Relaxed structures: In3GaO6

In In3GaO6, every In atom was replaced by Al or Sc. Each began in the structure of In3GaO6, and the atoms and the lattice relaxed within its symmetry.

Sc3GaO6 (R3), held on the lattice of In3GaO6, relaxed in PBEsol (Quantum ESPRESSO):
{"group": "R3", "cell": {"a": 5.379, "c": 14.191}, "sites": [["Ga", "3a", 0, 0, 0.6451], ["O", "9b", 0.0051, 0.2973, 0.7489], ["O", "9b", 0.0171, 0.7035, 0.2509], ["Sc", "3a", 0, 0, 0.1431], ["Sc", "3a", 0, 0, 0.3561], ["Sc", "3a", 0, 0, 0.856]]}
